Relaxed structures: Ca2ScBiO6

Films of Ca2ScBiO6 with (010) faces were cut to different thicknesses. Each has the bulk's composition, and bare surfaces. Indices refer to the conventional cell of the ordered crystal (P21/c). The in-plane lattice was held at the bulk's, and all atoms relaxed.

Ca2ScBiO6 (P21/c), relaxed in PBEsol:
{"group": "P2_1/c", "cell": {"a": 5.553, "b": 5.754, "c": 9.712, "beta": 124.74}, "sites": [["Bi", "2a", 0, 0, 0], ["Ca", "4e", 0.2659, 0.5557, 0.2501], ["O", "4e", 0.138, 0.5457, 0.7505], ["O", "4e", 0.2561, 0.1987, 0.5595], ["O", "4e", 0.3636, 0.7008, 0.559], ["Sc", "2d", 0.5, 0, 0.5]]}

The (010) surface of Ca2ScBiO6 (P21/c), 5.8 Å film, relaxed in HSE06:
20
Lattice="5.5637 0.0011 0 -0.0173 7.9896 0 0 0 18.1874" pbc="T T F"
O 4.355 3.929 6.486
O 4.582 0.178 6.958
Ca 5.339 6.098 7.194
O 2.263 1.974 7.47
Ca 0.003 2.108 7.53
Bi 2.895 3.932 7.836
Sc 2.986 0.097 7.991
O 3.288 5.961 8.138
O 0.932 4.316 8.273
O 1.098 7.366 8.701
O 3.889 3.371 9.486
O 3.723 0.322 9.915
O 0.515 1.965 10.05
Sc 0.195 4.092 10.196
Bi 0.104 7.926 10.351
O 5.036 5.97 10.717
Ca 2.777 6.103 10.657
Ca 2.566 2.103 10.994
O 1.791 4.172 11.229
O 1.564 7.923 11.701

The (010) surface of Ca2ScBiO6 (P21/c), 5.8 Å film, relaxed in PBEsol:
20
Lattice="5.5529 0 0 -0.0188 7.9806 0 0 0 18.1874" pbc="T T F"
O 4.36 3.938 6.462
O 4.607 0.187 7.027
Ca 5.331 6.097 7.204
O 2.222 1.951 7.439
Ca 5.532 2.143 7.573
Bi 2.88 3.926 7.821
Sc 2.975 0.116 8.005
O 3.304 5.971 8.152
O 0.887 4.316 8.26
O 1.135 7.268 8.749
O 3.921 3.278 9.438
O 3.673 0.325 9.927
O 0.537 1.981 10.036
Sc 0.189 4.106 10.183
Bi 0.094 7.917 10.366
Ca 2.746 6.134 10.614
O 4.989 5.941 10.749
Ca 2.564 2.106 10.984
O 1.821 4.177 11.16
O 1.574 7.928 11.726

The (010) surface of Ca2ScBiO6 (P21/c), 5.8 Å film, relaxed in r2SCAN:
20
Lattice="5.5699 0.0002 0 -0.0186 8.0016 0 0 0 18.1874" pbc="T T F"
O 4.377 3.937 6.47
O 4.608 0.184 6.983
Ca 5.357 6.108 7.197
O 2.24 1.966 7.45
Ca 5.552 2.132 7.575
Bi 2.89 3.937 7.814
Sc 2.983 0.104 7.979
O 3.299 5.977 8.13
O 0.912 4.328 8.283
O 1.118 7.335 8.738
O 3.912 3.334 9.45
O 3.707 0.327 9.904
O 0.523 1.977 10.058
Sc 0.189 4.105 10.208
Bi 0.095 7.938 10.374
Ca 2.758 6.133 10.612
O 5.016 5.967 10.738
Ca 2.581 2.107 10.991
O 1.814 4.184 11.205
O 1.582 7.938 11.718

The (010) surface of Ca2ScBiO6 (P21/c), 8.6 Å film, relaxed in HSE06:
30
Lattice="5.5637 0.0011 0 -0.0173 7.9896 0 0 0 21.0645" pbc="T T F"
O 4.516 3.815 6.694
O 4.619 0.123 6.787
O 2.171 1.996 7.324
Ca 5.378 6.081 7.402
Sc 2.948 0.094 7.666
Ca 5.532 1.929 7.784
Bi 2.848 3.886 7.763
O 3.086 5.976 7.77
O 1.049 4.353 8.65
O 1.056 7.549 8.817
O 3.811 0.4 9.459
O 3.808 3.531 9.514
Ca 2.669 6.083 10.137
O 0.586 2.001 10.361
Bi 0 0 10.532
Sc -0.009 3.995 10.532
O 4.96 5.99 10.703
Ca 2.877 1.907 10.928
O 1.739 4.46 11.551
O 1.735 7.591 11.606
O 4.49 0.442 12.247
O 4.497 3.638 12.415
O 2.461 2.015 13.294
Bi 2.699 4.105 13.302
Ca 0.014 6.062 13.281
Sc 2.599 7.897 13.399
Ca 0.168 1.91 13.663
O 3.375 5.995 13.741
O 0.928 7.868 14.277
O 1.03 4.176 14.371

The (010) surface of Ca2ScBiO6 (P21/c), 8.6 Å film, relaxed in PBEsol:
30
Lattice="5.5529 0 0 -0.0188 7.9806 0 0 0 21.0645" pbc="T T F"
O 4.558 3.809 6.705
O 4.629 0.133 6.819
O 2.139 1.981 7.297
Ca 5.372 6.076 7.407
Sc 2.937 0.103 7.666
Bi 2.844 3.879 7.746
Ca 5.515 1.933 7.834
O 3.096 5.987 7.753
O 1.041 4.385 8.682
O 1.068 7.515 8.804
O 3.777 0.42 9.459
O 3.807 3.507 9.518
Ca 2.651 6.062 10.115
O 0.618 2.014 10.343
Bi 0 0 10.532
Sc -0.009 3.99 10.532
O 4.916 5.967 10.721
Ca 2.883 1.919 10.949
O 1.727 4.474 11.547
O 1.758 7.561 11.606
O 4.466 0.466 12.26
O 4.493 3.595 12.383
Ca 0.019 6.048 13.23
O 2.438 1.993 13.311
Bi 2.69 4.102 13.319
Sc 2.597 7.877 13.398
Ca 0.162 1.904 13.658
O 3.396 6 13.767
O 0.905 7.848 14.245
O 0.976 4.172 14.359

The (010) surface of Ca2ScBiO6 (P21/c), 8.6 Å film, relaxed in r2SCAN:
30
Lattice="5.5699 0.0002 0 -0.0186 8.0016 0 0 0 21.0645" pbc="T T F"
O 4.557 3.819 6.695
O 4.637 0.132 6.793
O 2.158 1.993 7.308
Ca 5.395 6.089 7.394
Sc 2.949 0.099 7.654
Bi 2.852 3.892 7.739
O 3.098 5.994 7.749
Ca 5.532 1.936 7.823
O 1.052 4.383 8.672
O 1.065 7.549 8.808
O 3.804 0.415 9.453
O 3.816 3.528 9.505
Ca 2.662 6.079 10.122
O 0.605 2.012 10.351
Bi 0 0 10.532
Sc -0.009 4.001 10.532
O 4.946 5.99 10.713
Ca 2.89 1.923 10.942
O 1.736 4.474 11.56
O 1.747 7.587 11.612
O 4.486 0.453 12.257
O 4.499 3.618 12.393
Ca 0.019 6.066 13.241
O 2.453 2.008 13.315
Bi 2.7 4.109 13.325
Sc 2.602 7.902 13.411
Ca 0.157 1.913 13.671
O 3.394 6.008 13.757
O 0.914 7.87 14.271
O 0.994 4.183 14.37

The (010) surface of Ca2ScBiO6 (P21/c), 11.5 Å film, relaxed in HSE06:
40
Lattice="5.5637 0.0011 0 -0.0173 7.9896 0 0 0 23.9416" pbc="T T F"
O 4.52 3.862 6.636
O 4.643 0.154 6.86
O 2.2 2.005 7.309
Ca 5.393 6.098 7.421
Sc 2.962 0.11 7.727
Ca 5.556 2.008 7.737
Bi 2.861 3.912 7.725
O 3.107 5.993 7.798
O 1.059 4.343 8.618
O 1.091 7.509 8.851
O 3.823 3.533 9.46
O 3.776 0.386 9.551
O 0.607 1.99 10.25
Ca 2.67 6.065 10.206
Bi 0.015 0.023 10.523
Sc 0.003 3.963 10.506
O 4.979 5.991 10.685
Ca 2.848 2.003 10.938
O 1.711 4.426 11.649
O 1.658 7.541 11.717
O 4.449 3.547 12.224
O 4.502 0.431 12.292
Ca 0.058 5.997 13.004
O 2.206 1.996 13.257
Bi 2.788 4.019 13.419
Sc 2.777 7.958 13.435
Ca 5.46 2.071 13.736
O 3.381 5.985 13.692
O 0.986 4.381 14.391
O 1.032 7.527 14.482
O 3.881 3.515 15.09
O 3.849 0.349 15.323
O 0.334 1.998 16.143
Sc 0.171 4.105 16.214
Ca 2.765 6.002 16.205
Bi 0.071 7.907 16.217
Ca 2.62 2.103 16.52
O 4.973 6 16.633
O 1.852 4.149 17.082
O 1.73 7.857 17.305

The (010) surface of Ca2ScBiO6 (P21/c), 11.5 Å film, relaxed in PBEsol:
40
Lattice="5.5529 0 0 -0.0188 7.9806 0 0 0 23.9416" pbc="T T F"
O 4.559 3.868 6.637
O 4.657 0.172 6.914
O 2.173 1.99 7.277
Ca 5.385 6.094 7.435
Sc 2.95 0.123 7.733
Bi 2.858 3.908 7.703
Ca 5.542 2.036 7.782
O 3.11 6.008 7.781
O 1.047 4.36 8.642
O 1.106 7.462 8.849
O 3.828 3.494 9.451
O 3.718 0.382 9.571
O 0.633 1.999 10.215
Ca 2.647 6.052 10.185
Bi 0.009 0.023 10.522
Sc -0.001 3.96 10.508
O 4.934 5.962 10.689
Ca 2.842 2.012 10.948
O 1.704 4.427 11.626
O 1.659 7.493 11.735
O 4.445 3.503 12.207
O 4.49 0.437 12.316
Ca 0.056 6.002 12.994
O 2.167 1.972 13.253
Bi 2.776 4.013 13.42
Sc 2.767 7.95 13.434
O 3.4 5.989 13.726
Ca 5.433 2.061 13.757
O 0.932 4.372 14.37
O 1.042 7.485 14.49
O 3.892 3.471 15.093
O 3.832 0.369 15.3
O 0.343 2.018 16.16
Sc 0.164 4.113 16.208
Ca 2.757 6.027 16.16
Bi 0.072 7.898 16.239
Ca 2.618 2.104 16.507
O 4.94 5.98 16.665
O 1.871 4.162 17.028
O 1.774 7.859 17.305

The (010) surface of Ca2ScBiO6 (P21/c), 11.5 Å film, relaxed in r2SCAN:
40
Lattice="5.5699 0.0002 0 -0.0186 8.0016 0 0 0 23.9416" pbc="T T F"
O 4.562 3.866 6.638
O 4.66 0.161 6.863
O 2.187 2.002 7.287
Ca 5.407 6.104 7.414
Sc 2.961 0.114 7.707
Bi 2.864 3.918 7.699
Ca 5.556 2.014 7.773
O 3.114 6.011 7.771
O 1.061 4.368 8.639
O 1.097 7.509 8.838
O 3.762 0.393 9.541
O 3.827 3.527 9.45
O 0.62 2 10.231
Ca 2.658 6.063 10.18
Bi 0.011 0.023 10.518
Sc -0.001 3.971 10.506
O 4.962 5.991 10.681
Ca 2.851 2.008 10.94
O 1.708 4.44 11.643
O 1.664 7.535 11.719
O 4.458 3.534 12.222
O 4.502 0.44 12.299
Ca 0.057 6.009 13.002
O 2.187 1.99 13.261
Bi 2.787 4.024 13.423
Sc 2.774 7.972 13.436
O 3.396 6.001 13.71
Ca 5.452 2.063 13.762
O 0.967 4.393 14.401
O 1.033 7.528 14.491
O 3.892 3.509 15.104
O 3.855 0.367 15.303
O 0.338 2.01 16.17
Sc 0.167 4.115 16.235
Ca 2.762 6.015 16.168
Bi 0.07 7.918 16.242
Ca 2.632 2.103 16.528
O 4.963 6.003 16.655
O 1.866 4.162 17.079
O 1.768 7.866 17.304
